Relaxed structures: Hg4SeTe3

Biaxial strain was applied to Hg4SeTe3 in the (0001) plane. Positive strain is tensile. Indices refer to the conventional cell of the ordered crystal (R3m). On the cubic axes of the simpler crystal in which Se and Te aren't told apart, (0001) is of the type {111}. The atoms and the rest of the lattice relaxed, so that the only stress is the imposed one.

Hg4SeTe3 (R3m), relaxed in r2SCAN+D4 (VASP):
{"group": "R3m", "cell": {"a": 4.568, "c": 44.651}, "sites": [["Hg", "3a", 0, 0, 0.2535], ["Hg", "3a", 0, 0, 0.5009], ["Hg", "3a", 0, 0, 0.7487], ["Hg", "3a", 0, 0, 0.9968], ["Se", "3a", 0, 0, 0.937], ["Te", "3a", 0, 0, 0.1899], ["Te", "3a", 0, 0, 0.4377], ["Te", "3a", 0, 0, 0.6855]]}

Hg4SeTe3 (R3m), -1.5% biaxial strain in the (0001) plane, relaxed in PBEsol (VASP):
{"group": "R3m", "cell": {"a": 4.48, "c": 45.032}, "sites": [["Hg", "3a", 0, 0, 0.0037], ["Hg", "3a", 0, 0, 0.2518], ["Hg", "3a", 0, 0, 0.4996], ["Hg", "3a", 0, 0, 0.747], ["Se", "3a", 0, 0, 0.0626], ["Te", "3a", 0, 0, 0.3139], ["Te", "3a", 0, 0, 0.5618], ["Te", "3a", 0, 0, 0.8097]]}

Hg4SeTe3 (R3m), -3% biaxial strain in the (0001) plane, relaxed in PBEsol (VASP):
{"group": "R3m", "cell": {"a": 4.411, "c": 45.631}, "sites": [["Hg", "3a", 0, 0, 0.0043], ["Hg", "3a", 0, 0, 0.2524], ["Hg", "3a", 0, 0, 0.5002], ["Hg", "3a", 0, 0, 0.7474], ["Se", "3a", 0, 0, 0.0621], ["Te", "3a", 0, 0, 0.3133], ["Te", "3a", 0, 0, 0.5612], ["Te", "3a", 0, 0, 0.8091]]}

Hg4SeTe3 (R3m), -4.5% biaxial strain in the (0001) plane, relaxed in PBEsol (VASP):
{"group": "R3m", "cell": {"a": 4.343, "c": 46.249}, "sites": [["Hg", "3a", 0, 0, 0.252], ["Hg", "3a", 0, 0, 0.4992], ["Hg", "3a", 0, 0, 0.7471], ["Hg", "3a", 0, 0, 0.9951], ["Se", "3a", 0, 0, 0.9385], ["Te", "3a", 0, 0, 0.1915], ["Te", "3a", 0, 0, 0.4394], ["Te", "3a", 0, 0, 0.6873]]}

Hg4SeTe3 (R3m), -4.5% biaxial strain in the (0001) plane, relaxed in r2SCAN+D4 (VASP):
{"group": "R3m", "cell": {"a": 4.363, "c": 46.468}, "sites": [["Hg", "3a", 0, 0, 0.2518], ["Hg", "3a", 0, 0, 0.4992], ["Hg", "3a", 0, 0, 0.747], ["Hg", "3a", 0, 0, 0.9952], ["Se", "3a", 0, 0, 0.9386], ["Te", "3a", 0, 0, 0.1915], ["Te", "3a", 0, 0, 0.4394], ["Te", "3a", 0, 0, 0.6873]]}

Hg4SeTe3 (R3m), -4.5% biaxial strain in the (0001) plane, other dimensions held, relaxed in PBEsol (VASP):
{"group": "R3m", "cell": {"a": 4.343, "c": 44.471}, "sites": [["Hg", "3a", 0, 0, 0.253], ["Hg", "3a", 0, 0, 0.5], ["Hg", "3a", 0, 0, 0.7476], ["Hg", "3a", 0, 0, 0.9956], ["Se", "3a", 0, 0, 0.9375], ["Te", "3a", 0, 0, 0.191], ["Te", "3a", 0, 0, 0.4388], ["Te", "3a", 0, 0, 0.6865]]}
